Relaxed structures: LaGaO3

In LaGaO3, every La atom was replaced by Sc, Ce or Bi. Each began in the structure of LaGaO3, and the atoms and the lattice relaxed within its symmetry.

LaGaO3 (R-3c), relaxed in PBEsol (VASP):
{"group": "R-3c", "cell": {"a": 5.526, "c": 13.274}, "sites": [["Ga", "6b", 0, 0, 0], ["La", "6a", 0, 0, 0.25], ["O", "18e", 0, 0.4338, 0.25]]}

LaGaO3 (R-3c), relaxed in MS0 (VASP):
{"group": "R-3c", "cell": {"a": 5.545, "c": 13.378}, "sites": [["Ga", "6b", 0, 0, 0], ["La", "6a", 0, 0, 0.25], ["O", "18e", 0, 0.4322, 0.25]]}

ScGaO3 (R-3c), unstable to distortion according to a learned potential, relaxed in PBEsol (VASP):
{"group": "R-3c", "cell": {"a": 5.281, "c": 12.792}, "sites": [["Ga", "6b", 0, 0, 0], ["O", "18e", 0, 0.3804, 0.25], ["Sc", "6a", 0, 0, 0.25]]}

ScGaO3 (R-3c), unstable to distortion according to a learned potential, relaxed in r2SCAN (VASP):
{"group": "R-3c", "cell": {"a": 5.285, "c": 12.836}, "sites": [["Ga", "6b", 0, 0, 0], ["O", "18e", 0, 0.3822, 0.25], ["Sc", "6a", 0, 0, 0.25]]}

CeGaO3 (R-3c), spin-polarized, relaxed in r2SCAN (VASP):
{"group": "R-3c", "cell": {"a": 5.527, "c": 13.217}, "sites": [["Ce", "6a", 0, 0, 0.25], ["Ga", "6b", 0, 0, 0], ["O", "18e", 0, 0.4333, 0.25]]}

BiGaO3 (R-3c), unstable to distortion according to a learned potential, relaxed in PBEsol (VASP):
{"group": "R-3c", "cell": {"a": 5.525, "c": 13.152}, "sites": [["Bi", "6a", 0, 0, 0.25], ["Ga", "6b", 0, 0, 0], ["O", "18e", 0, 0.4232, 0.25]]}

BiGaO3 (R-3c), unstable to distortion according to a learned potential, relaxed in r2SCAN (VASP):
{"group": "R-3c", "cell": {"a": 5.528, "c": 13.213}, "sites": [["Bi", "6a", 0, 0, 0.25], ["Ga", "6b", 0, 0, 0], ["O", "18e", 0, 0.4239, 0.25]]}

BiGaO3 (R-3c), unstable to distortion according to a learned potential, relaxed in MS0 (VASP):
{"group": "R-3c", "cell": {"a": 5.528, "c": 13.226}, "sites": [["Bi", "6a", 0, 0, 0.25], ["Ga", "6b", 0, 0, 0], ["O", "18e", 0, 0.4228, 0.25]]}
